Relaxed structures: VNi2Zn

One point defect at a time was put into VNi2Zn: Ni vacancy; O interstitial; C interstitial. The perfect cell has 32 atoms. Its lattice was held, and the atoms relaxed.

VNi2Zn (P4/mmm), relaxed in PBEsol:
{"group": "P4/mmm", "cell": {"a": 2.555, "c": 7.023}, "sites": [["Ni", "2h", 0.5, 0.5, 0.2503], ["V", "1a", 0, 0, 0], ["Zn", "1b", 0, 0, 0.5]]}

A neutral Ni vacancy in VNi2Zn (P4/mmm), 32-atom cell, relaxed in r2SCAN:
{"group": "I4mm", "cell": {"a": 7.254, "c": 14.081}, "sites": [["Ni", "2a", 0, 0, 0.3744], ["Ni", "2a", 0, 0, 0.6251], ["Ni", "2a", 0, 0, 0.8758], ["Ni", "4b", 0, 0.5, 0.1268], ["Ni", "4b", 0, 0.5, 0.3752], ["Ni", "8c", 0.2482, 0.2482, 0.6251], ["Ni", "8c", 0.2497, 0.2497, 0.8741], ["V", "8d", 0, 0.2494, 0.0019], ["V", "8d", 0, 0.2499, 0.4997], ["Zn", "8d", 0, 0.2461, 0.2474], ["Zn", "8d", 0, 0.2505, 0.7506]]}

A neutral Ni vacancy in VNi2Zn (P4/mmm), 32-atom cell, relaxed in PBEsol:
{"group": "I4mm", "cell": {"a": 7.225, "c": 14.047}, "sites": [["Ni", "2a", 0, 0, 0.3748], ["Ni", "2a", 0, 0, 0.6247], ["Ni", "2a", 0, 0, 0.8762], ["Ni", "4b", 0, 0.5, 0.1261], ["Ni", "4b", 0, 0.5, 0.3758], ["Ni", "8c", 0.2484, 0.2484, 0.6247], ["Ni", "8c", 0.2499, 0.2499, 0.8746], ["V", "8d", 0, 0.2492, 0.0018], ["V", "8d", 0, 0.25, 0.4998], ["Zn", "8d", 0, 0.2461, 0.2473], ["Zn", "8d", 0, 0.2506, 0.7506]]}

A neutral O interstitial in VNi2Zn (P4/mmm), 32-atom cell, relaxed in r2SCAN:
{"group": "I4mm", "cell": {"a": 7.254, "c": 14.081}, "sites": [["Ni", "8d", 0, 0.2466, 0.1267], ["Ni", "8d", 0, 0.2504, 0.8768], ["Ni", "8d", 0, 0.2552, 0.3773], ["Ni", "8d", 0, 0.2659, 0.6249], ["O", "2a", 0, 0, 0.6287], ["V", "2a", 0, 0, 0.254], ["V", "2a", 0, 0, 0.7576], ["V", "4b", 0, 0.5, 0.252], ["V", "8c", 0.2448, 0.2448, 0.2533], ["Zn", "2a", 0, 0, 0.0006], ["Zn", "2a", 0, 0, 0.4838], ["Zn", "4b", 0, 0.5, 0.0007], ["Zn", "8c", 0.2477, 0.2477, 0.0001]]}

A neutral O interstitial in VNi2Zn (P4/mmm), 32-atom cell, relaxed in PBEsol:
{"group": "I4mm", "cell": {"a": 7.225, "c": 14.047}, "sites": [["Ni", "8d", 0, 0.2467, 0.1271], ["Ni", "8d", 0, 0.2504, 0.8764], ["Ni", "8d", 0, 0.2551, 0.3766], ["Ni", "8d", 0, 0.2658, 0.6254], ["O", "2a", 0, 0, 0.6295], ["V", "2a", 0, 0, 0.2537], ["V", "2a", 0, 0, 0.7581], ["V", "4b", 0, 0.5, 0.2522], ["V", "8c", 0.2448, 0.2448, 0.2531], ["Zn", "2a", 0, 0, 0.0007], ["Zn", "2a", 0, 0, 0.4839], ["Zn", "4b", 0, 0.5, 0.0006], ["Zn", "8c", 0.2481, 0.2481, 0.0002]]}

A neutral C interstitial in VNi2Zn (P4/mmm), 32-atom cell, relaxed in r2SCAN:
{"group": "I4/mmm", "cell": {"a": 7.254, "c": 14.081}, "sites": [["C", "2a", 0, 0, 0], ["Ni", "4e", 0, 0, 0.1337], ["Ni", "4e", 0, 0, 0.37], ["Ni", "8g", 0, 0.5, 0.1268], ["Ni", "16m", 0.2481, 0.2481, 0.3741], ["V", "8i", 0, 0.2679, 0], ["V", "8j", 0, 0.2381, 0.5], ["Zn", "16n", 0, 0.2514, 0.2497]]}

A neutral C interstitial in VNi2Zn (P4/mmm), 32-atom cell, relaxed in PBEsol:
{"group": "I4/mmm", "cell": {"a": 7.225, "c": 14.047}, "sites": [["C", "2a", 0, 0, 0], ["Ni", "4e", 0, 0, 0.1331], ["Ni", "4e", 0, 0, 0.3709], ["Ni", "8g", 0, 0.5, 0.1264], ["Ni", "16m", 0.2481, 0.2481, 0.3745], ["V", "8i", 0, 0.2683, 0], ["V", "8j", 0, 0.2386, 0.5], ["Zn", "16n", 0, 0.2513, 0.2498]]}
